Relaxed structures: HfTiO4

Films of HfTiO4 with (010) faces were cut to different thicknesses. Each has the bulk's composition, and bare surfaces. Indices refer to the conventional cell of the ordered crystal (Pc). The in-plane lattice was held at the bulk's, and all atoms relaxed.

HfTiO4 (Pc), relaxed in PBE (Quantum ESPRESSO):
{"group": "Pc", "cell": {"a": 4.983, "b": 4.995, "c": 5.383, "beta": 96.57}, "sites": [["Hf", "2a", 0.7583, 0.2831, 0.0367], ["O", "2a", 0.122, 0.047, 0.1101], ["O", "2a", 0.4949, 0.4493, 0.6989], ["O", "2a", 0.6101, 0.0554, 0.3404], ["O", "2a", 0.9964, 0.4514, 0.3628], ["Ti", "2a", 0.2923, 0.2193, 0.4511]]}

The (010) surface of HfTiO4 (Pc), 5.0 Å film, relaxed in PBE (Quantum ESPRESSO):
12
Lattice="5.383 0.0028 0 -0.5729 4.9502 0 0 0 17.5015" pbc="T T F"
O 4.015 0.354 6.648
O 1.029 2.576 6.648
Ti -0.169 1.464 7.47
Hf 2.236 3.94 7.651
O 1.108 0.149 8.182
O 3.937 2.781 8.182
O 3.799 0.151 9.32
O 1.245 2.779 9.32
Hf -0.456 3.939 9.851
Ti 2.522 1.465 10.032
O 1.323 0.352 10.853
O 3.721 2.578 10.854

The (010) surface of HfTiO4 (Pc), 10.0 Å film, relaxed in PBE (Quantum ESPRESSO):
24
Lattice="5.383 0.0028 0 -0.5729 4.9502 0 0 0 22.4859" pbc="T T F"
O 4.397 0.341 6.532
O 1.284 2.514 6.552
Ti -0.033 1.559 7.467
Hf 2.575 3.84 7.479
O 4.184 2.933 8.211
O 3.047 0.454 8.736
O 0.468 0.512 8.942
O 1.402 2.961 9.069
Ti 2.119 1.363 9.94
Hf -0.306 3.707 10.135
O 3.426 2.422 10.937
O 1.174 4.871 11.114
O 3.865 4.873 11.372
O 0.735 2.421 11.549
Hf 2.386 3.709 12.351
Ti 4.81 1.364 12.546
O 4.094 2.963 13.417
O 3.159 0.513 13.544
O 0.356 0.452 13.75
O 1.493 2.932 14.275
Ti 2.658 1.561 15.019
Hf -0.117 3.838 15.007
O 3.976 2.515 15.934
O 1.705 0.339 15.954

The (010) surface of HfTiO4 (Pc), 15.0 Å film, relaxed in PBE (Quantum ESPRESSO):
36
Lattice="5.383 0.0028 0 -0.5729 4.9502 0 0 0 27.4704" pbc="T T F"
O 4.41 0.385 6.535
O 1.312 2.545 6.535
Ti 0 1.599 7.461
Hf 2.597 3.876 7.473
O 4.2 2.959 8.197
O 3.102 0.46 8.774
O 0.51 0.526 8.925
O 1.405 2.979 9.041
Ti 2.129 1.388 9.933
Hf -0.291 3.732 10.128
O 3.434 2.479 10.905
O 1.223 4.875 11.109
O 0.733 2.389 11.477
O 3.981 4.912 11.465
Hf 2.406 3.706 12.322
Ti 4.925 1.386 12.641
O 4.133 2.957 13.448
O 3.184 0.544 13.508
O 0.492 0.543 13.962
O 1.442 2.955 14.022
Ti 2.233 1.385 14.829
Hf -0.286 3.704 15.148
O 3.425 2.391 15.993
O 1.29 4.911 16.005
O 3.915 4.876 16.361
O 0.742 2.477 16.565
Hf 2.401 3.733 17.343
Ti 4.821 1.39 17.538
O 4.097 2.98 18.43
O 3.201 0.527 18.546
O 0.41 0.458 18.696
O 1.509 2.958 19.274
Ti 2.691 1.6 20.009
Hf -0.094 3.875 19.997
O 1.718 0.384 20.935
O 4.003 2.546 20.936
